Crystal record: In2AlPSbAs (Pm)

This crystal was derived from In2GaPAs2 (Pm; itself made from InAs by substitution) by replacing Ga by Al, then replacing 50% of the As by Sb in an ordered pattern.

How was it computed?
We optimised the atoms and lattice with plane-wave r2SCAN in VASP, keeping the symmetry. We then ran the hybrid HSE06 (PySCF) on the result.

Computing times, on virtual CPUs of a shared AMD EPYC server
Method | k-points | One run
r2SCAN (VASP) | 3×6×3 | not given
r2SCAN+rVV10 (VASP) | 3×6×3 | not given
TPSSh (VASP) | 2×3×1 | not given
HSE06 (PySCF) | 2×3×1 | 52 min on 1 CPU
One run is the wall time to compute the 12-atom cell from scratch, at fixed geometry with those k-points, plus any analysis of its bands, orbitals and charges, which differs between methods.

Spin-orbit coupling is left out of the properties listed below, though the crystal holds Sb. The formation energy's elemental references include orthorhombic P. Optical values are for the mean permittivity over polarisations, from direct transitions, broadened by 0.1 eV or more, and lack excitons, local fields and phonons. They have a k-mesh of their own (4×8×4), which can leave them a few per cent off. For HSE06 they come from the transitions of r2SCAN, all moved by the difference between the direct gaps, which can jump by a few tenths of an eV where that gap changes its k-point or its bands. The onset of absorption is not the band gap. In tests on known crystals, it was typically 23% too low in PBEsol and 8% too low in r2SCAN, but 9% too high with the hybrid HSE06.

Where are the atoms?
data_In2AlPSbAs
_symmetry_space_group_name_H-M 'Pm'
_symmetry_Int_Tables_number 6
_cell_length_a 7.405
_cell_length_b 4.278
_cell_length_c 10.477
_cell_angle_alpha 90
_cell_angle_beta 90.07
_cell_angle_gamma 90
loop_
_atom_site_label
_atom_site_fract_x
_atom_site_fract_y
_atom_site_fract_z
P1 0.001 0 0.0149
P2 0.1614 0.5 0.3087
Al1 0.479 0.5 0.2475
Al2 0.0162 0 0.2396
As1 0.8428 0.5 0.6779
Sb1 0.6696 0 0.3232
As2 0.4996 0.5 0.0131
Sb2 0.3274 0 0.6654
In1 0.8425 0.5 0.9322
In2 0.682 0 0.5903
In3 0.325 0 0.9311
In4 0.1536 0.5 0.5563

What is known of its stability?
At 0 K, the machine-learned potential PET-OMAD-S finds no imaginary vibration in a supercell of 24 atoms. Its r2SCAN energy of mixing from In2AlPAs2 and In2AlPSb2 in the Pm structure is +4 meV/atom.

What does the calculation predict?
Method | Band gap (eV) | Formation energy (eV/atom) | Volume per atom (Å³) | Onset of strong absorption (10 per μm), in eV
r2SCAN | 0.32 | −0.355 | 27.65 | 2.04
HSE06 | 0.52 | n/a | n/a | 2.20

In r2SCAN the valence edge is mainly Sb p and As p; the conduction edge is mainly In s and As s. The machine-learned potential PET-OMAD-S disagrees on the formation energy, giving −0.193 eV/atom. All-electron LDA (VWN) in the program FLEUR disagrees on the band gap, giving 0.00 eV.